Hexagonal TbNi3Sn2 from first principles

The starting structure is Materials Project mp-1217546.

Method
VASP relaxed the atoms and the lattice in PBE, with PBE PAW potentials (Ni_pv, Sn_d, Tb_3), a 520 eV cutoff, Gaussian smearing of 0.1 eV and 3×3×6 k-points along the computed cell's own vectors. The spins are collinear and spin–orbit coupling is left out, so no moment has an orbital part. An atom's moment is the part within a sphere round it, so the atoms' moments needn't add up to the cell's.

Computing times, on virtual CPUs of a shared Intel Xeon server
Method | k-points | Work | Runs | Total CPU time
PBE (VASP) | 3×3×6 | 1 cell of 18 atoms, relaxed | 5 | 3.6 h
A total includes any relaxation, mostly from another method's geometry, and further runs for band edges, spin states, other properties or references, whose cells and meshes can differ.

The 4f electrons of Tb are frozen in the core, as in Tb³⁺, so no computed moment includes theirs. By Hund's rules the free ion has 9 μB, from spin and orbit together, and a crystal's field can lower that. The PBE formation energy is against the pure elements, each relaxed by the same method, and has no fitted corrections. In a test on known compounds, such values lay typically 0.05 eV per atom from measured enthalpies, and over 0.18 in one case of ten. It doesn't show whether the crystal is stable against other compounds.

Results
Net spin moment of the 18-atom cell, without the 4f electrons of Tb: PBE gives 0.00 μB
Formation energy: PBE gives −0.446 eV/atom
Volume: PBE gives 17.62 Å³ per atom

In PBE the state given has no atom with a moment of 0.1 μB or more, and no gap or one of under 0.1 eV. Its spins started with sizes of 1.5 μB on Ni. The crystal was first relaxed from a start with parallel spins, and two other patterns of signs were then tried at that geometry. Both ended with much the same moments as the first. An order that wasn't tried may lie lower. The relaxation kept the symmetry of the atoms and their starting spins. Any distortions of under 0.02 Å were then averaged out.

Structure
The crystal is hexagonal, P-62m (No. 189), with a = 9.276 Å, c = 4.255 Å. These and the sites are of the conventional cell, and the computed one has 18 atoms.

Element | Site | Position | Spin moment in PBE, without the 4f electrons of Tb (μB)
Ni | 6j | 0.1674, 0.3747, 0 | 0.00
Ni | 3g | 0, 0.7055, 1/2 | 0.00
Sn | 3g | 0, 0.2565, 1/2 | 0.00
Sn | 3f | 0, 0.5296, 0 | 0.00
Tb | 2d | 1/3, 2/3, 1/2 | 0.00
Tb | 1a | 0, 0, 0 | 0.00